Crystal record: La8SnPb5 (I-4)

La8SnPb5 was built from La4Pb3 (I-43d) by replacing 16.7% of the Pb by Sn in an ordered pattern.

Structure relaxed by PBEsol in the program VASP. Also run on that structure: SCAN (VASP). Relaxed separately: the machine-learned potential MACE-MPA-0.

Computing times, on virtual CPUs of a shared Intel Xeon server
Method | k-points | One run
PBEsol (VASP) | 5×5×5 | 3.2 min on 16 CPUs
SCAN (VASP) | 5×5×5 | 16 min on 8 CPUs
MACE-MPA-0 | n/a | under 1 s on 1 CPU
One run is the wall time to compute the 14-atom cell from scratch, at fixed geometry with those k-points, plus any analysis of its bands, orbitals and charges, which differs between methods.

The density of states is a broadened average over interpolated bands, and can be 20% or more from the value at the Fermi level itself.

Property | PBEsol | MACE-MPA-0 | SCAN
Formation energy (eV/atom) | −0.669 | −0.661 | n/a
Volume per atom (Å³) | 33.07 | 34.43 | n/a
Bulk modulus (GPa) | n/a | 34 | n/a
Density of states within 0.4 eV of E_F (states/eV per atom) | 0.69 | n/a | 0.53

It has no band gap in PBEsol, and the states at the Fermi level are mainly La d.

At 0 K, MACE-MPA-0 finds no imaginary vibration at the zone centre.

Tetragonal, I-4 (No. 82), with a = 9.753 Å, c = 9.736 Å
La 8g (0.178, 0.070, 0.197), 8g (0.181, 0.430, 0.054)
Sn 2b (0, 0, 1/2)
Pb 8g (0.125, 0.750, 0.124), 2d (1/2, 0, 1/4)